Relaxed structures: Ru4GeSn3

In Ru4GeSn3, a fraction x of the Ru atoms was replaced by Os. Every composition used one cell of 8 atoms with 4 of these sites, and the atoms and the lattice relaxed.

Ru4GeSn3 (R3), relaxed in AM05 (VASP):
{"group": "R3", "cell": {"a": 7.209, "c": 8.587}, "sites": [["Ge", "3a", 0, 0, 0.6639], ["Ru", "3a", 0, 0, 0.3692], ["Ru", "9b", 0.1001, 0.6866, 0.5399], ["Sn", "9b", 0.0492, 0.2739, 0.1157]]}

Ru4GeSn3 (R3), relaxed in PBE (CP2K):
{"group": "R3", "cell": {"a": 7.398, "c": 8.779}, "sites": [["Ge", "3a", 0, 0, 0.6662], ["Ru", "3a", 0, 0, 0.3734], ["Ru", "9b", 0.0994, 0.6824, 0.5379], ["Sn", "9b", 0.0515, 0.2747, 0.1156]]}

OsRu3GeSn3 (P1), relaxed in AM05 (VASP):
8
Lattice="-3.6244 -2.0792 -2.8709 -0.0008 4.17 -2.8785 3.6078 -2.0704 -2.8561" pbc="T T T"
Ru 0.01 0.011 -5.426
Sn -1.823 1.758 -4.755
Sn -0.661 -2.431 -4.727
Sn 2.447 0.701 -4.729
Os 1.848 -1.953 -3.957
Ru 0.758 2.599 -3.982
Ru -2.653 -0.621 -3.948
Ge 0.005 0.019 -2.898

OsRu3GeSn3 (P1), relaxed in PBE (CP2K):
8
Lattice="-3.7132 -2.1272 -2.9289 -0.0002 4.2741 -2.9429 3.6994 -2.1194 -2.9169" pbc="T T T"
Ru 0.016 0.014 -5.504
Sn -1.868 1.792 -4.859
Sn -0.659 -2.483 -4.826
Sn 2.5 0.729 -4.835
Os 1.907 -2.029 -4.056
Ru 0.794 2.691 -4.092
Ru -2.745 -0.626 -4.044
Ge -0.002 0.022 -2.939

Os2Ru2GeSn3 (P1), relaxed in AM05 (VASP):
8
Lattice="-3.6391 -2.0873 -2.8707 -0.0015 4.1797 -2.8726 3.6222 -2.0792 -2.8551" pbc="T T T"
Os 0.013 0.006 -5.408
Sn -1.833 1.772 -4.76
Sn -0.673 -2.455 -4.737
Sn 2.472 0.7 -4.732
Os 1.839 -1.966 -3.957
Ru 0.767 2.596 -3.976
Ru -2.659 -0.616 -3.949
Ge 0.001 0.017 -2.875

Os2Ru2GeSn3 (P1), relaxed in PBE (CP2K):
8
Lattice="-3.7261 -2.1335 -2.9224 0 4.2782 -2.9307 3.7106 -2.1245 -2.9094" pbc="T T T"
Os 0.024 0.007 -5.471
Sn -1.873 1.8 -4.853
Sn -0.673 -2.503 -4.824
Sn 2.522 0.73 -4.826
Os 1.89 -2.037 -4.05
Ru 0.803 2.681 -4.077
Ru -2.749 -0.618 -4.036
Ge -0.006 0.021 -2.912

RuOs3GeSn3 (P1), relaxed in AM05 (VASP):
8
Lattice="-3.6159 -2.1002 -2.8699 -0.0005 4.1925 -2.8635 3.6317 -2.1099 -2.8828" pbc="T T T"
Os -0.009 -0.007 -5.419
Sn -0.604 -2.494 -4.761
Sn 2.451 0.669 -4.753
Sn -1.81 1.805 -4.728
Ru 1.877 -1.993 -3.973
Os -2.632 -0.636 -3.992
Os 0.798 2.608 -3.951
Ge -0.009 -0.023 -2.888

RuOs3GeSn3 (P1), relaxed in PBE (CP2K):
8
Lattice="-3.6977 -2.1532 -2.9292 -0.0022 4.2832 -2.9096 3.7076 -2.1614 -2.9357" pbc="T T T"
Os -0.024 -0.01 -5.477
Sn -0.608 -2.551 -4.859
Sn 2.485 0.686 -4.837
Sn -1.857 1.824 -4.811
Ru 1.923 -2.071 -4.066
Os -2.726 -0.655 -4.098
Os 0.841 2.684 -4.027
Ge -0.005 -0.032 -2.923

Os4GeSn3 (R3), relaxed in AM05 (VASP):
{"group": "R3", "cell": {"a": 7.275, "c": 8.63}, "sites": [["Ge", "3a", 0, 0, 0.6645], ["Os", "3a", 0, 0, 0.3713], ["Os", "9b", 0.0996, 0.6837, 0.5387], ["Sn", "9b", 0.0498, 0.2738, 0.1161]]}

Os4GeSn3 (R3), relaxed in PBE (CP2K):
{"group": "R3", "cell": {"a": 7.428, "c": 8.783}, "sites": [["Ge", "3a", 0, 0, 0.6667], ["Os", "3a", 0, 0, 0.3762], ["Os", "9b", 0.0985, 0.6785, 0.5365], ["Sn", "9b", 0.0523, 0.2748, 0.1159]]}
